Monoclinic Cr2TiTe2S2 from first principles

Cr2TiTe2S2 was modelled from Cr2TiTe4 (C2/m) by replacing 50% of the Te by S in an ordered pattern.

Method
r2SCAN: meta-GGA DFT (our DFT code), gave the structure
PBEsol: plane-wave DFT (our DFT code), relaxed for itself
MVS: meta-GGA DFT (VASP), at the r2SCAN geometry

Computing times, on virtual CPUs of a shared AMD EPYC server
Method | k-points | One run
r2SCAN (our DFT code) | 9×6×9 | 2.2 min on 2 CPUs
PBEsol (our DFT code) | 9×6×9 | 3.1 min on 1 CPU
MVS (VASP) | 9×6×9 | not given
r2SCAN (our DFT code, second run) | 9×6×9 | 3.7 min on 4 CPUs
HSE12 (our DFT code) | 7×5×7 | 2.5 min on 8 CPUs
HSE06 (our DFT code) | 7×5×7 | 2.5 min on 8 CPUs
PBEsol+DMFT (w2dynamics) | 10×6×10 | not given
One run is the wall time to compute the 7-atom cell from scratch, at fixed geometry with those k-points, plus any analysis of its bands, orbitals and charges, which differs between methods. DMFT's k-points and times are for primitive cells, which can have fewer atoms, and one run covers its bands and all the iterations of its loop.

r2SCAN tends to overstate a metal's moments. The formation energy's elemental references include the S8 molecule. MVS is the meta-GGA “made very simple”, a forerunner of SCAN. Bulk Cr2TiTe2S2 was computed with parallel spins. At its relaxed geometry under PBEsol, the lower of two antiparallel starts ends about 20 meV per magnetic atom higher, and no other order was tried. That test may not hold for r2SCAN, which finds much larger moments.

Structure
The crystal is monoclinic (Cm). Its primitive cell in POSCAR format:
Cr2TiTe2S2
1.0
0 3.682 0
-3.2198 0 5.8166
6.9365 -1.841 0.1291
Ti Cr Te S
1 2 2 2
Direct
0.985 0.9786 0.97
0.2769 0.3006 0.5538
0.7484 0.7289 0.4967
0.117 0.4472 0.234
0.6375 0.9734 0.275
0.869 0.5594 0.7379
0.3663 0.0118 0.7325

Properties
Property | r2SCAN | PBEsol | MVS
Formation energy (eV/atom) | −0.861 | −0.584 | n/a
Spin moment per atom (μB) | 1.14 | 0.87 | 1.14
Volume per atom (Å³) | 21.44 | 19.59 | n/a
Bulk modulus (GPa) | n/a | 72 | n/a

It has no band gap in r2SCAN, and the states at the Fermi level are mainly Ti d and Cr d. The machine-learned potential SevenNet-l3i5 has no result, as it relaxes the crystal to another structure. Dynamical mean-field theory (PBEsol+DMFT in w2dynamics; U = 4.5 eV and J = 0.7 eV on Cr d; U = 3.7 eV and J = 0.57 eV on Ti d; a static U of 3 eV on S p and 2 eV on Te p) describes the paramagnet at 600 K. Such results depend on U and J, and some true Mott insulators stay metals. The paramagnet is a bad metal, in which d electrons of Cr scatter too strongly to form quasiparticles, so it has no mass enhancement. It has unscreened d moments of up to 3.9 μB.

Stability
At 0 K, r2SCAN finds no imaginary vibration at the zone centre. Its r2SCAN energy of mixing from Cr2TiTe4 and Cr2TiS4 in the C2/m structure is +71 meV/atom.